Relaxed structures: Rb3K2AgSb2

One point defect at a time was put into Rb3K2AgSb2: Rb vacancy (next to 6 K, 2 Rb and 6 Sb); Sb vacancy. The perfect cell has 32 atoms. Its lattice was held, and the atoms relaxed.

Rb3K2AgSb2 (R-3m), relaxed in LDA (SIESTA):
{"group": "R-3m", "cell": {"a": 5.897, "c": 28.433}, "sites": [["Ag", "3b", 0, 0, 0.5], ["K", "6c", 0, 0, 0.2838], ["Rb", "3a", 0, 0, 0], ["Rb", "6c", 0, 0, 0.1339], ["Sb", "6c", 0, 0, 0.4069]]}

A neutral Rb vacancy (next to 6 K, 2 Rb and 6 Sb) in Rb3K2AgSb2 (R-3m), 32-atom cell, spin-polarized, relaxed in r2SCAN (VASP):
{"group": "R-3m", "cell": {"a": 12.208, "c": 29.299}, "sites": [["Ag", "3b", 0, 0, 0.5], ["Ag", "9d", 0, 0.5, 0.5], ["K", "6c", 0, 0, 0.2841], ["K", "18h", 0.0183, 0.5092, 0.7119], ["Rb", "6c", 0, 0, 0.1221], ["Rb", "9e", 0, 0.5, 0], ["Rb", "18h", 0, 0.5, 0.8655], ["Sb", "6c", 0, 0, 0.4084], ["Sb", "18h", 0.0094, 0.5047, 0.4095]]}

A neutral Rb vacancy (next to 6 K, 2 Rb and 6 Sb) in Rb3K2AgSb2 (R-3m), 32-atom cell, spin-polarized, relaxed in PBEsol (VASP):
{"group": "R-3m", "cell": {"a": 12.085, "c": 28.979}, "sites": [["Ag", "3b", 0, 0, 0.5], ["Ag", "9d", 0, 0.5, 0.5], ["K", "6c", 0, 0, 0.2831], ["K", "18h", 0.019, 0.5095, 0.7123], ["Rb", "6c", 0, 0, 0.1213], ["Rb", "9e", 0, 0.5, 0], ["Rb", "18h", 0.0006, 0.5003, 0.8661], ["Sb", "6c", 0, 0, 0.4082], ["Sb", "18h", 0.0094, 0.5047, 0.4092]]}

A neutral Rb vacancy (next to 6 K, 2 Rb and 6 Sb) in Rb3K2AgSb2 (R-3m), 32-atom cell, spin-polarized, relaxed in LDA (SIESTA):
{"group": "R-3m", "cell": {"a": 11.794, "c": 28.433}, "sites": [["Ag", "3b", 0, 0, 0.5], ["Ag", "9d", 0, 0.5, 0.5], ["K", "6c", 0, 0, 0.2837], ["K", "18h", 0.0183, 0.5092, 0.7124], ["Rb", "6c", 0, 0, 0.1225], ["Rb", "9e", 0, 0.5, 0], ["Rb", "18h", 0.0006, 0.5003, 0.865], ["Sb", "6c", 0, 0, 0.4068], ["Sb", "18h", 0.0093, 0.5047, 0.4079]]}

A neutral Sb vacancy in Rb3K2AgSb2 (R-3m), 32-atom cell, spin-polarized, relaxed in r2SCAN (VASP):
{"group": "R3m", "cell": {"a": 12.208, "c": 29.299}, "sites": [["Ag", "3a", 0, 0, 0.0907], ["Ag", "9b", 0.1668, 0.3337, 0.3297], ["K", "3a", 0, 0, 0.212], ["K", "3a", 0, 0, 0.7786], ["K", "9b", 0.1676, 0.3351, 0.5467], ["K", "9b", 0.168, 0.3359, 0.1166], ["Rb", "3a", 0, 0, 0.3626], ["Rb", "3a", 0, 0, 0.4977], ["Rb", "3a", 0, 0, 0.6312], ["Rb", "9b", 0.0016, 0.5008, 0.6299], ["Rb", "9b", 0.0167, 0.5084, 0.4989], ["Rb", "9b", 0.1709, 0.3418, 0.6941], ["Sb", "3a", 0, 0, 0.91], ["Sb", "9b", 0.0001, 0.5, 0.0877], ["Sb", "9b", 0.1667, 0.3334, 0.2383]]}

A neutral Sb vacancy in Rb3K2AgSb2 (R-3m), 32-atom cell, spin-polarized, relaxed in PBEsol (VASP):
{"group": "R3m", "cell": {"a": 12.085, "c": 28.979}, "sites": [["Ag", "3a", 0, 0, 0.0909], ["Ag", "9b", 0.1667, 0.3333, 0.3294], ["K", "3a", 0, 0, 0.214], ["K", "3a", 0, 0, 0.7778], ["K", "9b", 0.1673, 0.3346, 0.5474], ["K", "9b", 0.1675, 0.3349, 0.1157], ["Rb", "3a", 0, 0, 0.3635], ["Rb", "3a", 0, 0, 0.4974], ["Rb", "3a", 0, 0, 0.63], ["Rb", "9b", 0.0029, 0.5015, 0.6295], ["Rb", "9b", 0.0157, 0.5079, 0.4992], ["Rb", "9b", 0.1695, 0.339, 0.6951], ["Sb", "3a", 0, 0, 0.909], ["Sb", "9b", 0.0004, 0.5002, 0.0877], ["Sb", "9b", 0.1668, 0.3336, 0.2378]]}

A neutral Sb vacancy in Rb3K2AgSb2 (R-3m), 32-atom cell, spin-polarized, relaxed in LDA (SIESTA) (doubtful):
{"group": "R3m", "cell": {"a": 11.794, "c": 28.433}, "sites": [["Ag", "3a", 0, 0, 0.591], ["Ag", "9b", 0.1671, 0.3343, 0.8294], ["K", "3a", 0, 0, 0.2793], ["K", "3a", 0, 0, 0.712], ["K", "9b", 0.0006, 0.5003, 0.2818], ["K", "9b", 0.1677, 0.3354, 0.0472], ["Rb", "3a", 0, 0, 0.1323], ["Rb", "3a", 0, 0, 0.8631], ["Rb", "3a", 0, 0, 0.998], ["Rb", "9b", 0.0141, 0.507, 0.9991], ["Rb", "9b", 0.1671, 0.3342, 0.4638], ["Rb", "9b", 0.1723, 0.3446, 0.1933], ["Sb", "3a", 0, 0, 0.4126], ["Sb", "9b", 0, 0.5, 0.5891], ["Sb", "9b", 0.0002, 0.5001, 0.403]]}
